Relaxed structures: ZrSn3Te8

The amount of As in ZrSn3Te8 was varied, by putting it in place of one Te atom (next to 3 Sn) in cells of 24 and 12 atoms. In each cell the atoms and the lattice relaxed.

As substituting for Te (next to 3 Sn) in ZrSn3Te8 (R-3m), 6.25% As, relaxed in PBEsol:
{"group": "R3m", "cell": {"a": 7.921, "c": 40.624}, "sites": [["As", "3a", 0, 0, 0.3744], ["Sn", "9b", 0.0004, 0.5002, 0.4998], ["Sn", "9b", 0.0121, 0.5061, 0.0015], ["Te", "3a", 0, 0, 0.1207], ["Te", "3a", 0, 0, 0.6245], ["Te", "3a", 0, 0, 0.8789], ["Te", "9b", 0.0175, 0.5087, 0.1215], ["Te", "9b", 0.0224, 0.5112, 0.621], ["Te", "9b", 0.175, 0.35, 0.2114], ["Te", "9b", 0.178, 0.356, 0.712], ["Zr", "3a", 0, 0, 0.2513], ["Zr", "3a", 0, 0, 0.7485]]}

As substituting for Te (next to 3 Sn) in ZrSn3Te8 (R-3m), 12.5% As, relaxed in PBEsol:
{"group": "R3m", "cell": {"a": 7.928, "c": 19.932}, "sites": [["As", "3a", 0, 0, 0.7493], ["Sn", "9b", 0.1731, 0.3463, 0.336], ["Te", "3a", 0, 0, 0.2485], ["Te", "9b", 0.0237, 0.5118, 0.7575], ["Te", "9b", 0.1784, 0.3568, 0.5743], ["Zr", "3a", 0, 0, 0.4989]]}
